Relaxed structures: La2PbTiO6

Biaxial strain was applied to La2PbTiO6 in the (0001) plane. Positive strain is tensile. Indices refer to the conventional cell of the ordered crystal (R-3). The atoms and the rest of the lattice relaxed, so that the only stress is the imposed one.

La2PbTiO6 (R-3), +1.2% biaxial strain in the (0001) plane, relaxed in PBE (VASP):
{"group": "R-3", "cell": {"a": 6.203, "c": 14.108}, "sites": [["La", "6c", 0, 0, 0.226], ["O", "18f", 0.011, 0.2645, 0.0849], ["Pb", "3b", 0, 0, 0.5], ["Ti", "3a", 0, 0, 0]]}

La2PbTiO6 (R-3), +2.4% biaxial strain in the (0001) plane, relaxed in PBE (VASP):
{"group": "R-3", "cell": {"a": 6.276, "c": 14.043}, "sites": [["La", "6c", 0, 0, 0.2249], ["O", "18f", 0.0096, 0.2621, 0.0855], ["Pb", "3b", 0, 0, 0.5], ["Ti", "3a", 0, 0, 0]]}

La2PbTiO6 (R-3), +3.6% biaxial strain in the (0001) plane, relaxed in PBE (VASP):
{"group": "R-3", "cell": {"a": 6.35, "c": 13.991}, "sites": [["La", "6c", 0, 0, 0.2237], ["O", "18f", 0.0086, 0.2596, 0.0861], ["Pb", "3b", 0, 0, 0.5], ["Ti", "3a", 0, 0, 0]]}

La2PbTiO6 (R-3), +3.6% biaxial strain in the (0001) plane, other dimensions held, relaxed in PBE (VASP):
{"group": "R-3", "cell": {"a": 6.35, "c": 14.191}, "sites": [["La", "6c", 0, 0, 0.2217], ["O", "18f", 0.0071, 0.2584, 0.0859], ["Pb", "3b", 0, 0, 0.5], ["Ti", "3a", 0, 0, 0]]}
